Relaxed structures: ZrRhAl2

In ZrRhAl2, every Rh atom was replaced by Cu, Ru or Pd. Each began in the structure of ZrRhAl2, and the atoms and the lattice relaxed within its symmetry.

ZrRhAl2 (Cmcm), relaxed in PBEsol (our DFT code):
{"group": "Cmcm", "cell": {"a": 4.149, "b": 9.651, "c": 6.625}, "sites": [["Al", "8f", 0, 0.3623, 0.5499], ["Rh", "4c", 0, 0.2063, 0.25], ["Zr", "4c", 0, 0.0736, 0.75]]}

ZrRhAl2 (Cmcm), relaxed in AM05 (VASP):
{"group": "Cmcm", "cell": {"a": 4.154, "b": 9.639, "c": 6.621}, "sites": [["Al", "8f", 0, 0.3623, 0.5501], ["Rh", "4c", 0, 0.2059, 0.25], ["Zr", "4c", 0, 0.0739, 0.75]]}

ZrCuAl2 (Cmcm), relaxed in PBEsol (our DFT code):
{"group": "Cmcm", "cell": {"a": 3.992, "b": 9.756, "c": 6.567}, "sites": [["Al", "8f", 0, 0.3691, 0.5536], ["Cu", "4c", 0, 0.2157, 0.25], ["Zr", "4c", 0, 0.0723, 0.75]]}

ZrRuAl2 (Cmcm), relaxed in PBEsol (our DFT code):
{"group": "Cmcm", "cell": {"a": 4.143, "b": 9.497, "c": 6.79}, "sites": [["Al", "8f", 0, 0.3602, 0.5525], ["Ru", "4c", 0, 0.2066, 0.25], ["Zr", "4c", 0, 0.0745, 0.75]]}

ZrPdAl2 (Cmcm), relaxed in PBEsol (our DFT code):
{"group": "Cmcm", "cell": {"a": 4.207, "b": 9.861, "c": 6.475}, "sites": [["Al", "8f", 0, 0.3684, 0.5482], ["Pd", "4c", 0, 0.207, 0.25], ["Zr", "4c", 0, 0.0728, 0.75]]}

ZrPdAl2 (Cmcm), relaxed in AM05 (VASP):
{"group": "Cmcm", "cell": {"a": 4.21, "b": 9.855, "c": 6.469}, "sites": [["Al", "8f", 0, 0.3683, 0.5483], ["Pd", "4c", 0, 0.2067, 0.25], ["Zr", "4c", 0, 0.073, 0.75]]}
